Relaxed structures: CrGaSe3

In CrGaSe3, the spins of the Cr atoms were started parallel, alternating in sign from one plane of Cr to the next, or absent. Indices refer to the conventional cell of the ordered crystal (P21/m). The atoms, the lattice and the sizes of the moments relaxed in each state.

CrGaSe3 (P21/m), spins ferromagnetic, relaxed in rev-vdW-DF2 (VASP):
{"group": "P2_1/m", "cell": {"a": 6.34, "b": 3.738, "c": 9.965, "beta": 96.86}, "sites": [["Cr", "2e", 0.4616, 0.25, 0.3365], ["Ga", "2e", 0.003, 0.25, 0.7571], ["Se", "2e", 0.1654, 0.25, 0.1403], ["Se", "2e", 0.2691, 0.75, 0.451], ["Se", "2e", 0.3795, 0.25, 0.7903]]}

CrGaSe3 (P21/m), spins alternating (010) planes, relaxed in r2SCAN+rVV10 (VASP):
{"group": "P2_1/m", "cell": {"a": 6.289, "b": 3.727, "c": 10.006, "beta": 96.84}, "sites": [["Cr", "2e", 0.4591, 0.75, 0.8394], ["Ga", "2e", 0.003, 0.75, 0.2561], ["Se", "2e", 0.16, 0.75, 0.6423], ["Se", "2e", 0.2595, 0.25, 0.9508], ["Se", "2e", 0.3778, 0.75, 0.2866]]}

CrGaSe3 (P21/m), spins alternating (010) planes, relaxed in rev-vdW-DF2 (VASP):
{"group": "P2_1/m", "cell": {"a": 6.325, "b": 3.737, "c": 9.725, "beta": 95.85}, "sites": [["Cr", "2e", 0.4529, 0.75, 0.8478], ["Ga", "2e", 0.0153, 0.75, 0.2589], ["Se", "2e", 0.163, 0.75, 0.6426], ["Se", "2e", 0.2499, 0.25, 0.9582], ["Se", "2e", 0.3926, 0.75, 0.288]]}

CrGaSe3 (P21/m), no spin, relaxed in r2SCAN+rVV10 (VASP):
{"group": "P2_1/m", "cell": {"a": 6.677, "b": 3.583, "c": 8.622, "beta": 91.41}, "sites": [["Cr", "2e", 0.4388, 0.25, 0.3895], ["Ga", "2e", 0.1483, 0.25, 0.8865], ["Se", "2e", 0.0871, 0.25, 0.1739], ["Se", "2e", 0.2436, 0.75, 0.5033], ["Se", "2e", 0.4824, 0.25, 0.8099]]}

CrGaSe3 (P21/m), no spin, relaxed in rev-vdW-DF2 (VASP):
{"group": "P2_1/m", "cell": {"a": 6.642, "b": 3.606, "c": 8.459, "beta": 94.57}, "sites": [["Cr", "2e", 0.4268, 0.25, 0.3863], ["Ga", "2e", 0.1522, 0.25, 0.8812], ["Se", "2e", 0.0967, 0.25, 0.1775], ["Se", "2e", 0.2417, 0.75, 0.5083], ["Se", "2e", 0.4951, 0.25, 0.8145]]}
